Relaxed structures: Hf2ZrVSe8

In Hf2ZrVSe8, every Hf atom was replaced by Ti or Mo. Each began in the structure of Hf2ZrVSe8, and the atoms and the lattice relaxed within its symmetry.

Hf2ZrVSe8 (P-3m1), spin-polarized, unstable to distortion according to a learned potential, relaxed in rVV10:
{"group": "P-3m1", "cell": {"a": 3.739, "c": 24.402}, "sites": [["Hf", "2c", 0, 0, 0.2446], ["Se", "2d", "1/3", "2/3", 0.0586], ["Se", "2d", "1/3", "2/3", 0.3106], ["Se", "2d", "1/3", "2/3", 0.567], ["Se", "2d", "1/3", "2/3", 0.8215], ["V", "1a", 0, 0, 0], ["Zr", "1b", 0, 0, 0.5]]}

Mo2ZrVSe8 (P-3m1), held on the lattice of Hf2ZrVSe8, spin-polarized, relaxed in rVV10:
{"group": "P-3m1", "cell": {"a": 3.739, "c": 24.406}, "sites": [["Mo", "2c", 0, 0, 0.2432], ["Se", "2d", "1/3", "2/3", 0.059], ["Se", "2d", "1/3", "2/3", 0.306], ["Se", "2d", "1/3", "2/3", 0.5674], ["Se", "2d", "1/3", "2/3", 0.8197], ["V", "1a", 0, 0, 0], ["Zr", "1b", 0, 0, 0.5]]}
